Relaxed structures: PbSnS2

Films of PbSnS2 with (010) faces were cut to different thicknesses. Each has the bulk's composition, and bare surfaces. Indices refer to the conventional cell of the ordered crystal (Amm2). The in-plane lattice was held at the bulk's, and all atoms relaxed.

The (010) surface of PbSnS2 (Amm2), 6.1 Å film, relaxed in r2SCAN (VASP):
12
Lattice="11.8541 0 0 0 4.1691 0 0 0 17.0727" pbc="T T F"
Pb 7.59 0 6.556
S 10.075 0 6.649
S 1.859 2.085 6.555
Sn 4.218 2.085 6.659
Pb 1.374 0 8.536
S 4.365 0 8.536
S 7.601 2.085 8.536
Sn 10.3 2.085 8.536
S 10.075 0 10.423
Sn 4.218 2.085 10.414
Pb 7.59 0 10.517
S 1.859 2.085 10.517

The (010) surface of PbSnS2 (Amm2), 6.1 Å film, relaxed in PBEsol (VASP):
12
Lattice="11.4498 0 0 0 4.1259 0 0 0 17.0727" pbc="T T F"
Pb 7.262 0 6.58
S 1.779 2.063 6.573
S 9.757 0 6.669
Sn 4.145 2.063 6.687
Pb 1.311 0 8.536
S 4.276 0 8.536
S 7.267 2.063 8.536
Sn 9.959 2.063 8.536
S 9.757 0 10.403
Sn 4.145 2.063 10.386
Pb 7.262 0 10.493
S 1.779 2.063 10.5

The (010) surface of PbSnS2 (Amm2), 8.1 Å film, relaxed in r2SCAN (VASP):
16
Lattice="11.8541 0 0 0 4.1691 0 0 0 19.109" pbc="T T F"
S 1.881 2.085 6.246
S 10.051 0 6.46
Sn 4.333 2.085 6.67
Pb 7.378 0 6.812
Pb 1.421 0 8.003
Sn 10.333 2.085 8.093
S 4.252 0 8.328
S 7.768 2.085 8.567
S 1.84 2.085 10.542
S 10.179 0 10.781
Sn 4.406 2.085 11.016
Pb 7.348 0 11.106
Pb 1.451 0 12.297
Sn 10.26 2.085 12.439
S 4.124 0 12.649
S 7.808 2.085 12.863

The (010) surface of PbSnS2 (Amm2), 8.1 Å film, relaxed in PBEsol (VASP):
16
Lattice="11.4498 0 0 0 4.1259 0 0 0 19.109" pbc="T T F"
S 1.831 2.063 6.271
S 9.751 0 6.52
Sn 4.25 2.063 6.813
Pb 7.079 0 6.882
Pb 1.306 0 8.024
Sn 9.993 2.063 8.18
S 4.16 0 8.476
S 7.429 2.063 8.654
S 1.704 2.063 10.455
S 9.885 0 10.633
Sn 4.268 2.063 10.929
Pb 7.03 0 11.085
Pb 1.354 0 12.227
Sn 9.975 2.063 12.296
S 4.027 0 12.589
S 7.556 2.063 12.838

The (010) surface of PbSnS2 (Amm2), 10.2 Å film, relaxed in r2SCAN (VASP):
20
Lattice="11.8541 0 0 0 4.1691 0 0 0 21.1454" pbc="T T F"
Pb 7.622 0 6.529
S 1.865 2.085 6.471
S 10.182 0 6.66
Sn 4.284 2.085 6.683
Pb 1.38 0 8.307
S 4.307 0 8.436
S 7.642 2.085 8.386
Sn 10.303 2.085 8.452
Pb 7.337 0 10.573
S 9.92 0 10.573
S 1.85 2.085 10.573
Sn 4.267 2.085 10.573
S 4.307 0 12.709
Sn 10.303 2.085 12.694
Pb 1.38 0 12.839
S 7.642 2.085 12.759
S 10.182 0 14.485
Sn 4.284 2.085 14.462
Pb 7.622 0 14.616
S 1.865 2.085 14.675

The (010) surface of PbSnS2 (Amm2), 10.2 Å film, relaxed in PBEsol (VASP):
20
Lattice="11.4498 0 0 0 4.1259 0 0 0 21.1454" pbc="T T F"
S 1.801 2.063 6.509
Pb 7.292 0 6.588
S 9.861 0 6.701
Sn 4.216 2.063 6.761
Pb 1.3 0 8.342
S 7.309 2.063 8.436
S 4.225 0 8.507
Sn 9.968 2.063 8.495
Pb 7.047 0 10.573
S 9.651 0 10.573
S 1.712 2.063 10.573
Sn 4.143 2.063 10.573
S 4.225 0 12.639
S 7.309 2.063 12.71
Sn 9.968 2.063 12.651
Pb 1.3 0 12.803
S 9.861 0 14.444
Sn 4.216 2.063 14.384
Pb 7.292 0 14.558
S 1.801 2.063 14.636
